Relaxed structures: Zr3AlC2

In Zr3AlC2, one Zr atom in 18 (6-fold site) was replaced by Mn, Sr or In. All runs used one cell of 36 atoms, in which the atoms and the lattice relaxed.

Mn substituting for Zr (6-fold site) in Zr3AlC2 (P63/mmc), 1 in 18, relaxed in r2SCAN:
{"group": "P-31m", "cell": {"a": 5.749, "c": 19.741}, "sites": [["Al", "2e", 0, 0, 0.2475], ["Al", "4h", "1/3", "2/3", 0.2478], ["C", "6k", 0, 0.332, 0.932], ["C", "6k", 0, 0.3334, 0.5717], ["Mn", "1a", 0, 0, 0], ["Zr", "1b", 0, 0, 0.5], ["Zr", "2c", "1/3", "2/3", 0], ["Zr", "2d", "1/3", "2/3", 0.5], ["Zr", "6k", 0, 0.3312, 0.1272], ["Zr", "6k", 0, 0.3334, 0.3678]]}

Mn substituting for Zr (6-fold site) in Zr3AlC2 (P63/mmc), 1 in 18, relaxed in PBEsol:
{"group": "P-31m", "cell": {"a": 5.701, "c": 19.592}, "sites": [["Al", "2e", 0, 0, 0.2471], ["Al", "4h", "1/3", "2/3", 0.2476], ["C", "6k", 0, 0.3287, 0.9329], ["C", "6k", 0, 0.3334, 0.5716], ["Mn", "1a", 0, 0, 0], ["Zr", "1b", 0, 0, 0.5], ["Zr", "2c", "1/3", "2/3", 0], ["Zr", "2d", "1/3", "2/3", 0.5], ["Zr", "6k", 0, 0.3322, 0.1266], ["Zr", "6k", 0, 0.3334, 0.368]]}

Mn substituting for Zr (6-fold site) in Zr3AlC2 (P63/mmc), 1 in 18, relaxed in HSE06:
{"group": "P-31m", "cell": {"a": 5.731, "c": 19.7}, "sites": [["Al", "2e", 0, 0, 0.248], ["Al", "4h", "1/3", "2/3", 0.2481], ["C", "6k", 0, 0.3334, 0.5715], ["C", "6k", 0, 0.3364, 0.9313], ["Mn", "1a", 0, 0, 0], ["Zr", "1b", 0, 0, 0.5], ["Zr", "2c", "1/3", "2/3", 0], ["Zr", "2d", "1/3", "2/3", 0.5], ["Zr", "6k", 0, 0.3306, 0.1268], ["Zr", "6k", 0, 0.3334, 0.3685]]}

Mn substituting for Zr (6-fold site) in Zr3AlC2 (P63/mmc), 1 in 18, relaxed in HISS:
{"group": "P-31m", "cell": {"a": 5.728, "c": 19.706}, "sites": [["Al", "2e", 0, 0, 0.2487], ["Al", "4h", "1/3", "2/3", 0.2484], ["C", "6k", 0, 0.3334, 0.5714], ["C", "6k", 0, 0.3412, 0.9302], ["Mn", "1a", 0, 0, 0], ["Zr", "1b", 0, 0, 0.5], ["Zr", "2c", "1/3", "2/3", 0], ["Zr", "2d", "1/3", "2/3", 0.5], ["Zr", "6k", 0, 0.3294, 0.1272], ["Zr", "6k", 0, 0.3335, 0.3687]]}

Sr substituting for Zr (6-fold site) in Zr3AlC2 (P63/mmc), 1 in 18, relaxed in r2SCAN:
{"group": "P-31m", "cell": {"a": 5.823, "c": 20.116}, "sites": [["Al", "2e", 0, 0, 0.254], ["Al", "4h", "1/3", "2/3", 0.2525], ["C", "6k", 0, 0.3333, 0.5701], ["C", "6k", 0, 0.3526, 0.9229], ["Sr", "1a", 0, 0, 0], ["Zr", "1b", 0, 0, 0.5], ["Zr", "2c", "1/3", "2/3", 0], ["Zr", "2d", "1/3", "2/3", 0.5], ["Zr", "6k", 0, 0.3284, 0.1332], ["Zr", "6k", 0, 0.3335, 0.3713]]}

Sr substituting for Zr (6-fold site) in Zr3AlC2 (P63/mmc), 1 in 18, relaxed in PBEsol:
{"group": "P-31m", "cell": {"a": 5.772, "c": 19.974}, "sites": [["Al", "2e", 0, 0, 0.254], ["Al", "4h", "1/3", "2/3", 0.2525], ["C", "6k", 0, 0.3333, 0.5699], ["C", "6k", 0, 0.3516, 0.9231], ["Sr", "1a", 0, 0, 0], ["Zr", "1b", 0, 0, 0.5], ["Zr", "2c", "1/3", "2/3", 0], ["Zr", "2d", "1/3", "2/3", 0.5], ["Zr", "6k", 0, 0.328, 0.1329], ["Zr", "6k", 0, 0.3335, 0.3716]]}

Sr substituting for Zr (6-fold site) in Zr3AlC2 (P63/mmc), 1 in 18, relaxed in HSE06:
{"group": "P-31m", "cell": {"a": 5.8, "c": 20.075}, "sites": [["Al", "2e", 0, 0, 0.254], ["Al", "4h", "1/3", "2/3", 0.2525], ["C", "6k", 0, 0.3333, 0.5699], ["C", "6k", 0, 0.352, 0.9231], ["Sr", "1a", 0, 0, 0], ["Zr", "1b", 0, 0, 0.5], ["Zr", "2c", "1/3", "2/3", 0], ["Zr", "2d", "1/3", "2/3", 0.5], ["Zr", "6k", 0, 0.3284, 0.1327], ["Zr", "6k", 0, 0.3335, 0.3719]]}

Sr substituting for Zr (6-fold site) in Zr3AlC2 (P63/mmc), 1 in 18, relaxed in HISS:
{"group": "P-31m", "cell": {"a": 5.793, "c": 20.049}, "sites": [["Al", "2e", 0, 0, 0.254], ["Al", "4h", "1/3", "2/3", 0.2526], ["C", "6k", 0, 0.3333, 0.5699], ["C", "6k", 0, 0.3525, 0.9232], ["Sr", "1a", 0, 0, 0], ["Zr", "1b", 0, 0, 0.5], ["Zr", "2c", "1/3", "2/3", 0], ["Zr", "2d", "1/3", "2/3", 0.5], ["Zr", "6k", 0, 0.3286, 0.1327], ["Zr", "6k", 0, 0.3335, 0.3718]]}

In substituting for Zr (6-fold site) in Zr3AlC2 (P63/mmc), 1 in 18, relaxed in r2SCAN:
{"group": "P-31m", "cell": {"a": 5.789, "c": 19.931}, "sites": [["Al", "2e", 0, 0, 0.251], ["Al", "4h", "1/3", "2/3", 0.2498], ["C", "6k", 0, 0.3333, 0.5709], ["C", "6k", 0, 0.3439, 0.9269], ["In", "1a", 0, 0, 0], ["Zr", "1b", 0, 0, 0.5], ["Zr", "2c", "1/3", "2/3", 0], ["Zr", "2d", "1/3", "2/3", 0.5], ["Zr", "6k", 0, 0.3286, 0.1302], ["Zr", "6k", 0, 0.3335, 0.3697]]}

In substituting for Zr (6-fold site) in Zr3AlC2 (P63/mmc), 1 in 18, relaxed in PBEsol:
{"group": "P-31m", "cell": {"a": 5.742, "c": 19.79}, "sites": [["Al", "2e", 0, 0, 0.2511], ["Al", "4h", "1/3", "2/3", 0.2498], ["C", "6k", 0, 0.3333, 0.5707], ["C", "6k", 0, 0.344, 0.9269], ["In", "1a", 0, 0, 0], ["Zr", "1b", 0, 0, 0.5], ["Zr", "2c", "1/3", "2/3", 0], ["Zr", "2d", "1/3", "2/3", 0.5], ["Zr", "6k", 0, 0.3282, 0.1298], ["Zr", "6k", 0, 0.3336, 0.37]]}

In substituting for Zr (6-fold site) in Zr3AlC2 (P63/mmc), 1 in 18, relaxed in HSE06:
{"group": "P-31m", "cell": {"a": 5.767, "c": 19.883}, "sites": [["Al", "2e", 0, 0, 0.251], ["Al", "4h", "1/3", "2/3", 0.2498], ["C", "6k", 0, 0.3333, 0.5707], ["C", "6k", 0, 0.3434, 0.927], ["In", "1a", 0, 0, 0], ["Zr", "1b", 0, 0, 0.5], ["Zr", "2c", "1/3", "2/3", 0], ["Zr", "2d", "1/3", "2/3", 0.5], ["Zr", "6k", 0, 0.3286, 0.1297], ["Zr", "6k", 0, 0.3335, 0.3702]]}

In substituting for Zr (6-fold site) in Zr3AlC2 (P63/mmc), 1 in 18, relaxed in HISS:
{"group": "P-31m", "cell": {"a": 5.757, "c": 19.857}, "sites": [["Al", "2e", 0, 0, 0.2509], ["Al", "4h", "1/3", "2/3", 0.2498], ["C", "6k", 0, 0.3333, 0.5707], ["C", "6k", 0, 0.343, 0.9272], ["In", "1a", 0, 0, 0], ["Zr", "1b", 0, 0, 0.5], ["Zr", "2c", "1/3", "2/3", 0], ["Zr", "2d", "1/3", "2/3", 0.5], ["Zr", "6k", 0, 0.3287, 0.1298], ["Zr", "6k", 0, 0.3335, 0.3701]]}
